Tetragonal Pd3PtNiSi5 from first principles

This crystal was modelled from Co3PtNiSi5 (P4mm; itself made from CoSi by substitution) by replacing Co by Pd.

PBE: plane-wave DFT, gave the structure
PET-OMat-S: machine-learned potential, relaxed for itself

Computing times, on virtual CPUs of a shared Intel Xeon (Granite Rapids) server
Method | k-points | One run
PBE | 11×11×2 | 88 s on 1 CPU
r2SCAN | 11×11×2 | 76 s on 1 CPU
PET-OMat-S | n/a | under 1 s on 1 CPU
One run is the wall time to compute the 10-atom cell from scratch, at fixed geometry with those k-points, plus any analysis of its bands, orbitals and charges, which differs between methods.

A machine-learned potential finds that this structure, once disturbed, distorts and gains at least 134 meV per atom. The density of states is a broadened average over interpolated bands, and can be 20% or more from the value at the Fermi level itself. The properties listed below are for a state with no moment on Ni.

data_Pd3PtNiSi5
_symmetry_space_group_name_H-M 'P4mm'
_symmetry_Int_Tables_number 99
_cell_length_a 3.039
_cell_length_b 3.039
_cell_length_c 14.996
_cell_angle_alpha 90
_cell_angle_beta 90
_cell_angle_gamma 90
loop_
_atom_site_label
_atom_site_fract_x
_atom_site_fract_y
_atom_site_fract_z
Si1 0.5 0.5 0.0998
Si2 0.5 0.5 0.3079
Si3 0.5 0.5 0.5138
Si4 0.5 0.5 0.685
Si5 0.5 0.5 0.8931
Pd1 0 0 0.9971
Pd2 0 0 0.2
Pd3 0 0 0.7891
Ni1 0 0 0.6007
Pt1 0 0 0.4135

Property | PBE | PET-OMat-S
Formation energy (eV/atom) | −0.249 | −0.259
Volume per atom (Å³) | 13.85 | 13.77
Bulk modulus (GPa) | n/a | 168
Density of states at E_F (states/eV per atom) | 0.38 | n/a

It has no band gap in PBE.

At 0 K, PET-OMat-S finds it unstable, with imaginary vibration in a supercell of 40 atoms (down to 119i cm⁻¹).